Relaxed structures: ZrVMo2N4

In ZrVMo2N4, a fraction x of the Zr atoms was replaced by Ti. Every composition used one cell of 16 atoms with 2 of these sites, and the atoms and the lattice relaxed.

ZrVMo2N4 (P2/m), relaxed in r2SCAN:
{"group": "P2/m", "cell": {"a": 4.972, "b": 2.902, "c": 5.644, "beta": 90.15}, "sites": [["Mo", "1c", 0, 0, 0.5], ["Mo", "1e", 0.5, 0.5, 0], ["N", "2m", 0.3232, 0, 0.2347], ["N", "2n", 0.1554, 0.5, 0.7662], ["V", "1a", 0, 0, 0], ["Zr", "1h", 0.5, 0.5, 0.5]]}

ZrVMo2N4 (P2/m), relaxed in PBEsol:
{"group": "P2/m", "cell": {"a": 4.938, "b": 2.871, "c": 5.624, "beta": 90.08}, "sites": [["Mo", "1c", 0, 0, 0.5], ["Mo", "1e", 0.5, 0.5, 0], ["N", "2m", 0.3218, 0, 0.2353], ["N", "2n", 0.1554, 0.5, 0.7645], ["V", "1a", 0, 0, 0], ["Zr", "1h", 0.5, 0.5, 0.5]]}

ZrVMo2N4 (P2/m), relaxed in HSE06:
{"group": "P2/m", "cell": {"a": 4.923, "b": 2.884, "c": 5.613, "beta": 90.21}, "sites": [["Mo", "1c", 0, 0, 0.5], ["Mo", "1e", 0.5, 0.5, 0], ["N", "2m", 0.3237, 0, 0.235], ["N", "2n", 0.1546, 0.5, 0.7653], ["V", "1a", 0, 0, 0], ["Zr", "1h", 0.5, 0.5, 0.5]]}

ZrTiV2Mo4N8 (C2/m), relaxed in PBEsol:
{"group": "C2/m", "cell": {"a": 9.786, "b": 5.68, "c": 7.405, "beta": 131.26}, "sites": [["Mo", "4f", 0.25, 0.25, 0.5], ["Mo", "4i", 0.2495, 0, 0.996], ["N", "4i", 0.1948, 0, 0.2341], ["N", "4i", 0.2035, 0.5, 0.2446], ["N", "8j", 0.0417, 0.2437, 0.7575], ["Ti", "2c", 0, 0, 0.5], ["V", "4g", 0, 0.2512, 0], ["Zr", "2d", 0, 0.5, 0.5]]}

ZrTiV2Mo4N8 (C2/m), relaxed in HSE06:
{"group": "C2/m", "cell": {"a": 9.761, "b": 5.698, "c": 7.383, "beta": 131.19}, "sites": [["Mo", "4f", 0.25, 0.25, 0.5], ["Mo", "4i", 0.2494, 0.5, 0.004], ["N", "4i", 0.1942, 0, 0.2329], ["N", "4i", 0.2033, 0.5, 0.2453], ["N", "8j", 0.0424, 0.2434, 0.7572], ["Ti", "2c", 0, 0, 0.5], ["V", "4g", 0, 0.2531, 0], ["Zr", "2d", 0, 0.5, 0.5]]}

TiVMo2N4 (P2/m), relaxed in r2SCAN:
{"group": "P2/m", "cell": {"a": 4.883, "b": 2.832, "c": 5.52, "beta": 90.14}, "sites": [["Mo", "1c", 0, 0, 0.5], ["Mo", "1e", 0.5, 0.5, 0], ["N", "2m", 0.3324, 0, 0.2517], ["N", "2n", 0.162, 0.5, 0.7576], ["Ti", "1h", 0.5, 0.5, 0.5], ["V", "1a", 0, 0, 0]]}

TiVMo2N4 (P2/m), relaxed in PBEsol:
{"group": "P2/m", "cell": {"a": 4.842, "b": 2.808, "c": 5.506, "beta": 90.11}, "sites": [["Mo", "1c", 0, 0, 0.5], ["Mo", "1e", 0.5, 0.5, 0], ["N", "2m", 0.3316, 0, 0.2505], ["N", "2n", 0.162, 0.5, 0.7571], ["Ti", "1h", 0.5, 0.5, 0.5], ["V", "1a", 0, 0, 0]]}

TiVMo2N4 (P2/m), relaxed in HSE06:
{"group": "P2/m", "cell": {"a": 4.832, "b": 2.813, "c": 5.496, "beta": 90.19}, "sites": [["Mo", "1c", 0, 0, 0.5], ["Mo", "1e", 0.5, 0.5, 0], ["N", "2m", 0.3331, 0, 0.2518], ["N", "2n", 0.1616, 0.5, 0.757], ["Ti", "1h", 0.5, 0.5, 0.5], ["V", "1a", 0, 0, 0]]}
